Computed properties of BaSrSi3 (Amm2)

BaSrSi3 was derived from Sr2Si3 (Cmcm) by replacing 50% of the Sr by Ba in an ordered pattern.

We optimised the atoms and lattice with plane-wave r2SCAN in VASP, keeping the symmetry. We then ran the hybrid HSE06 (VASP) on the result. For comparison we relaxed it with PBEsol (Quantum ESPRESSO).

Computing times, on virtual CPUs of a shared AMD EPYC server
Method | k-points | One run
r2SCAN (VASP) | 8×7×7 | not given
r2SCAN (GPAW) | 8×7×7 | 13 min on 8 CPUs
PBEsol (Quantum ESPRESSO) | 8×7×7 | not given
LAK (VASP) | 8×7×7 | not given
HSE06 (VASP) | 8×6×6 | not given
HSE12s (VASP) | 8×6×6 | not given
One run is the wall time to compute the 10-atom cell from scratch, at fixed geometry with those k-points, plus any analysis of its bands, orbitals and charges, which differs between methods. HSE06 (VASP) takes its exact exchange from every second k-point along each axis.

A machine-learned potential finds that this structure, once disturbed, distorts and gains at least 8 meV per atom. HSE06 tends to make a metal's bands too wide and its moments too large, so a GGA is often nearer to measurement. The density of states is a broadened average over interpolated bands, and can be 20% or more from the value at the Fermi level itself.

The crystal is orthorhombic (Amm2). Its primitive cell in JSON:
{"lattice_angstrom": [[0.0, 0.0, -4.0677], [0.8896, -4.8553, 0.0], [-12.3684, -4.7754, 0.0]], "species": ["Si", "Si", "Si", "Si", "Si", "Si", "Ba", "Ba", "Sr", "Sr"], "fractional": [[0.75, 0.6144, 0.7712], [0.25, 0.384, 0.232], [0.75, 0.5236, 0.9528], [0.25, 0.4778, 0.0445], [0.75, 0.3325, 0.3351], [0.25, 0.6638, 0.6723], [0.75, 0.9304, 0.1392], [0.75, 0.2028, 0.5945], [0.25, 0.0695, 0.8611], [0.25, 0.8013, 0.3973]]}

Formation energy (eV/atom): r2SCAN gives −0.446, PBEsol gives −0.449
Volume per atom (Å³): r2SCAN gives 26.16, PBEsol gives 25.22
Density of states within 0.4 eV of E_F (states/eV per atom): r2SCAN gives 0.45, HSE06 gives 0.38, PBEsol gives 0.48

It has no band gap in r2SCAN. It has none in HSE06 or HSE12s either.

At 0 K, the machine-learned potential PET-OMat-S finds it unstable, with imaginary vibration at the zone centre (down to 92i cm⁻¹).